Relaxed structures: Li2MgMn3O8

In Li2MgMn3O8, one Mn atom in 6 was replaced by V or Fe. All runs used one cell of 28 atoms, in which the atoms and the lattice relaxed.

Li2MgMn3O8 (R-3m), spin-polarized, relaxed in r2SCAN:
{"group": "R-3m", "cell": {"a": 5.711, "c": 14.505}, "sites": [["Li", "6c", 0, 0, 0.116], ["Mg", "3b", 0, 0, 0.5], ["Mn", "9e", 0, 0.5, 0], ["O", "6c", 0, 0, 0.2633], ["O", "18h", 0.029, 0.5145, 0.2619]]}

V substituting for Mn in Li2MgMn3O8 (R-3m), 1 in 6, spin-polarized, relaxed in PBE:
{"group": "C2/m", "cell": {"a": 10.032, "b": 5.771, "c": 10.347, "beta": 108.86}, "sites": [["Li", "4i", 0.0569, 0, 0.1699], ["Li", "4i", 0.0586, 0.5, 0.6758], ["Mg", "4i", 0.248, 0.5, 0.2487], ["Mn", "2b", 0, 0.5, 0], ["Mn", "4e", 0.25, 0.25, 0], ["Mn", "4f", 0.25, 0.25, 0.5], ["O", "4i", 0.1318, 0.5, 0.8956], ["O", "4i", 0.1342, 0, 0.3945], ["O", "4i", 0.1455, 0.5, 0.3921], ["O", "4i", 0.1462, 0, 0.8926], ["O", "8j", 0.1258, 0.2276, 0.6066], ["O", "8j", 0.1262, 0.2719, 0.1063], ["V", "2c", 0, 0, 0.5]]}

Fe substituting for Mn in Li2MgMn3O8 (R-3m), 1 in 6, spin-polarized, relaxed in PBE:
{"group": "C2/m", "cell": {"a": 9.952, "b": 5.762, "c": 10.344, "beta": 108.8}, "sites": [["Fe", "2c", 0, 0, 0.5], ["Li", "4i", 0.0564, 0.5, 0.6717], ["Li", "4i", 0.0577, 0, 0.1726], ["Mg", "4i", 0.2493, 0, 0.75], ["Mn", "2b", 0, 0.5, 0], ["Mn", "4e", 0.25, 0.25, 0], ["Mn", "4f", 0.25, 0.25, 0.5], ["O", "4i", 0.1317, 0.5, 0.8953], ["O", "4i", 0.1324, 0, 0.3956], ["O", "4i", 0.1454, 0, 0.8934], ["O", "4i", 0.146, 0.5, 0.3928], ["O", "8j", 0.1248, 0.2263, 0.6062], ["O", "8j", 0.1264, 0.272, 0.107]]}

Fe substituting for Mn in Li2MgMn3O8 (R-3m), 1 in 6, spin-polarized, relaxed in r2SCAN:
{"group": "C2/m", "cell": {"a": 9.99, "b": 5.692, "c": 10.241, "beta": 109.6}, "sites": [["Fe", "2c", 0, 0, 0.5], ["Li", "4i", 0.0574, 0.5, 0.6741], ["Li", "4i", 0.0599, 0, 0.1752], ["Mg", "4i", 0.2497, 0.5, 0.2497], ["Mn", "2b", 0, 0.5, 0], ["Mn", "4e", 0.25, 0.25, 0], ["Mn", "4f", 0.25, 0.25, 0.5], ["O", "4i", 0.1303, 0.5, 0.8946], ["O", "4i", 0.1432, 0, 0.388], ["O", "4i", 0.1453, 0, 0.8912], ["O", "4i", 0.1456, 0.5, 0.3901], ["O", "8j", 0.1244, 0.2261, 0.6038], ["O", "8j", 0.1275, 0.2708, 0.1062]]}
